Relaxed structures: LaRu2SiAs

Hydrostatic pressure was applied to LaRu2SiAs. The atoms and the lattice relaxed at each pressure.

LaRu2SiAs (I4mm), relaxed in LDA (VASP):
{"group": "I4mm", "cell": {"a": 4.174, "c": 10.009}, "sites": [["As", "2a", 0, 0, 0.6285], ["La", "2a", 0, 0, 0.0005], ["Ru", "4b", 0, 0.5, 0.252], ["Si", "2a", 0, 0, 0.3613]]}

LaRu2SiAs (I4mm), relaxed in HISS+SOC (our DFT code):
{"group": "I4mm", "cell": {"a": 4.201, "c": 10.064}, "sites": [["As", "2a", 0, 0, 0.6333], ["La", "2a", 0, 0, 0.0003], ["Ru", "4b", 0, 0.5, 0.2522], ["Si", "2a", 0, 0, 0.3563]]}

LaRu2SiAs (I4mm), relaxed in rev-vdW-DF2 (CP2K):
{"group": "I4mm", "cell": {"a": 4.239, "c": 10.194}, "sites": [["As", "2a", 0, 0, 0.628], ["La", "2a", 0, 0, 0.0005], ["Ru", "4b", 0, 0.5, 0.253], ["Si", "2a", 0, 0, 0.3599]]}

LaRu2SiAs (I4mm), at 2 GPa, relaxed in r2SCAN (our DFT code):
{"group": "I4mm", "cell": {"a": 4.208, "c": 10.118}, "sites": [["As", "2a", 0, 0, 0.6302], ["La", "2a", 0, 0, 0.0004], ["Ru", "4b", 0, 0.5, 0.2525], ["Si", "2a", 0, 0, 0.3588]]}

LaRu2SiAs (I4mm), at 2 GPa, relaxed in PBEsol (our DFT code):
{"group": "I4mm", "cell": {"a": 4.177, "c": 9.996}, "sites": [["As", "2a", 0, 0, 0.6279], ["La", "2a", 0, 0, 0.0005], ["Ru", "4b", 0, 0.5, 0.2521], ["Si", "2a", 0, 0, 0.3617]]}

LaRu2SiAs (I4mm), at 2 GPa, relaxed in LDA (VASP):
{"group": "I4mm", "cell": {"a": 4.161, "c": 9.942}, "sites": [["As", "2a", 0, 0, 0.6276], ["La", "2a", 0, 0, 0.0005], ["Ru", "4b", 0, 0.5, 0.252], ["Si", "2a", 0, 0, 0.3622]]}

LaRu2SiAs (I4mm), at 2 GPa, relaxed in MS-PBEl (VASP):
{"group": "I4mm", "cell": {"a": 4.199, "c": 10.045}, "sites": [["As", "2a", 0, 0, 0.6289], ["La", "2a", 0, 0, 0.0004], ["Ru", "4b", 0, 0.5, 0.2519], ["Si", "2a", 0, 0, 0.3613]]}

LaRu2SiAs (I4mm), at 2 GPa, relaxed in r2SCAN+SOC (our DFT code):
{"group": "I4mm", "cell": {"a": 4.207, "c": 10.123}, "sites": [["As", "2a", 0, 0, 0.6303], ["La", "2a", 0, 0, 0.0005], ["Ru", "4b", 0, 0.5, 0.2525], ["Si", "2a", 0, 0, 0.3587]]}

LaRu2SiAs (I4mm), at 2 GPa, relaxed in HSE06 (our DFT code):
{"group": "I4mm", "cell": {"a": 4.193, "c": 10.031}, "sites": [["As", "2a", 0, 0, 0.6311], ["La", "2a", 0, 0, 0.0004], ["Ru", "4b", 0, 0.5, 0.2522], ["Si", "2a", 0, 0, 0.3585]]}

LaRu2SiAs (I4mm), at 2 GPa, relaxed in HISS+SOC (our DFT code):
{"group": "I4mm", "cell": {"a": 4.188, "c": 9.985}, "sites": [["As", "2a", 0, 0, 0.6321], ["La", "2a", 0, 0, 0.0003], ["Ru", "4b", 0, 0.5, 0.2522], ["Si", "2a", 0, 0, 0.3575]]}

LaRu2SiAs (I4mm), at 2 GPa, relaxed in rev-vdW-DF2 (CP2K):
{"group": "I4mm", "cell": {"a": 4.224, "c": 10.117}, "sites": [["As", "2a", 0, 0, 0.627], ["La", "2a", 0, 0, 0.0005], ["Ru", "4b", 0, 0.5, 0.253], ["Si", "2a", 0, 0, 0.3609]]}

LaRu2SiAs (I4mm), at 4 GPa, relaxed in r2SCAN (our DFT code):
{"group": "I4mm", "cell": {"a": 4.194, "c": 10.039}, "sites": [["As", "2a", 0, 0, 0.6292], ["La", "2a", 0, 0, 0.0004], ["Ru", "4b", 0, 0.5, 0.2524], ["Si", "2a", 0, 0, 0.3599]]}

LaRu2SiAs (I4mm), at 4 GPa, relaxed in PBEsol (our DFT code):
{"group": "I4mm", "cell": {"a": 4.163, "c": 9.933}, "sites": [["As", "2a", 0, 0, 0.6271], ["La", "2a", 0, 0, 0.0005], ["Ru", "4b", 0, 0.5, 0.2521], ["Si", "2a", 0, 0, 0.3626]]}

LaRu2SiAs (I4mm), at 4 GPa, relaxed in LDA (VASP):
{"group": "I4mm", "cell": {"a": 4.148, "c": 9.882}, "sites": [["As", "2a", 0, 0, 0.6269], ["La", "2a", 0, 0, 0.0005], ["Ru", "4b", 0, 0.5, 0.252], ["Si", "2a", 0, 0, 0.363]]}

LaRu2SiAs (I4mm), at 4 GPa, relaxed in MS-PBEl (VASP):
{"group": "I4mm", "cell": {"a": 4.185, "c": 9.976}, "sites": [["As", "2a", 0, 0, 0.628], ["La", "2a", 0, 0, 0.0004], ["Ru", "4b", 0, 0.5, 0.2519], ["Si", "2a", 0, 0, 0.3622]]}

LaRu2SiAs (I4mm), at 4 GPa, relaxed in r2SCAN+SOC (our DFT code):
{"group": "I4mm", "cell": {"a": 4.194, "c": 10.044}, "sites": [["As", "2a", 0, 0, 0.6292], ["La", "2a", 0, 0, 0.0005], ["Ru", "4b", 0, 0.5, 0.2524], ["Si", "2a", 0, 0, 0.3599]]}

LaRu2SiAs (I4mm), at 4 GPa, relaxed in HSE06 (our DFT code):
{"group": "I4mm", "cell": {"a": 4.18, "c": 9.96}, "sites": [["As", "2a", 0, 0, 0.6301], ["La", "2a", 0, 0, 0.0004], ["Ru", "4b", 0, 0.5, 0.2522], ["Si", "2a", 0, 0, 0.3595]]}

LaRu2SiAs (I4mm), at 4 GPa, relaxed in HISS+SOC (our DFT code):
{"group": "I4mm", "cell": {"a": 4.175, "c": 9.915}, "sites": [["As", "2a", 0, 0, 0.6311], ["La", "2a", 0, 0, 0.0004], ["Ru", "4b", 0, 0.5, 0.2522], ["Si", "2a", 0, 0, 0.3586]]}

LaRu2SiAs (I4mm), at 4 GPa, relaxed in rev-vdW-DF2 (CP2K):
{"group": "I4mm", "cell": {"a": 4.209, "c": 10.049}, "sites": [["As", "2a", 0, 0, 0.6262], ["La", "2a", 0, 0, 0.0005], ["Ru", "4b", 0, 0.5, 0.2529], ["Si", "2a", 0, 0, 0.3618]]}

LaRu2SiAs (I4mm), at 6 GPa, relaxed in r2SCAN (our DFT code):
{"group": "I4mm", "cell": {"a": 4.181, "c": 9.97}, "sites": [["As", "2a", 0, 0, 0.6283], ["La", "2a", 0, 0, 0.0004], ["Ru", "4b", 0, 0.5, 0.2524], ["Si", "2a", 0, 0, 0.3608]]}

LaRu2SiAs (I4mm), at 6 GPa, relaxed in PBEsol (our DFT code):
{"group": "I4mm", "cell": {"a": 4.15, "c": 9.875}, "sites": [["As", "2a", 0, 0, 0.6264], ["La", "2a", 0, 0, 0.0005], ["Ru", "4b", 0, 0.5, 0.2521], ["Si", "2a", 0, 0, 0.3633]]}

LaRu2SiAs (I4mm), at 6 GPa, relaxed in LDA (VASP):
{"group": "I4mm", "cell": {"a": 4.135, "c": 9.829}, "sites": [["As", "2a", 0, 0, 0.6262], ["La", "2a", 0, 0, 0.0005], ["Ru", "4b", 0, 0.5, 0.252], ["Si", "2a", 0, 0, 0.3636]]}

LaRu2SiAs (I4mm), at 6 GPa, relaxed in MS-PBEl (VASP):
{"group": "I4mm", "cell": {"a": 4.171, "c": 9.915}, "sites": [["As", "2a", 0, 0, 0.6272], ["La", "2a", 0, 0, 0.0004], ["Ru", "4b", 0, 0.5, 0.2519], ["Si", "2a", 0, 0, 0.363]]}

LaRu2SiAs (I4mm), at 6 GPa, relaxed in r2SCAN+SOC (our DFT code):
{"group": "I4mm", "cell": {"a": 4.181, "c": 9.974}, "sites": [["As", "2a", 0, 0, 0.6283], ["La", "2a", 0, 0, 0.0005], ["Ru", "4b", 0, 0.5, 0.2524], ["Si", "2a", 0, 0, 0.3608]]}

LaRu2SiAs (I4mm), at 6 GPa, relaxed in HSE06 (our DFT code):
{"group": "I4mm", "cell": {"a": 4.167, "c": 9.897}, "sites": [["As", "2a", 0, 0, 0.6292], ["La", "2a", 0, 0, 0.0004], ["Ru", "4b", 0, 0.5, 0.2522], ["Si", "2a", 0, 0, 0.3604]]}

LaRu2SiAs (I4mm), at 6 GPa, relaxed in HISS+SOC (our DFT code):
{"group": "I4mm", "cell": {"a": 4.163, "c": 9.854}, "sites": [["As", "2a", 0, 0, 0.6303], ["La", "2a", 0, 0, 0.0004], ["Ru", "4b", 0, 0.5, 0.2521], ["Si", "2a", 0, 0, 0.3595]]}

LaRu2SiAs (I4mm), at 6 GPa, relaxed in rev-vdW-DF2 (CP2K):
{"group": "I4mm", "cell": {"a": 4.195, "c": 9.988}, "sites": [["As", "2a", 0, 0, 0.6255], ["La", "2a", 0, 0, 0.0005], ["Ru", "4b", 0, 0.5, 0.2529], ["Si", "2a", 0, 0, 0.3626]]}
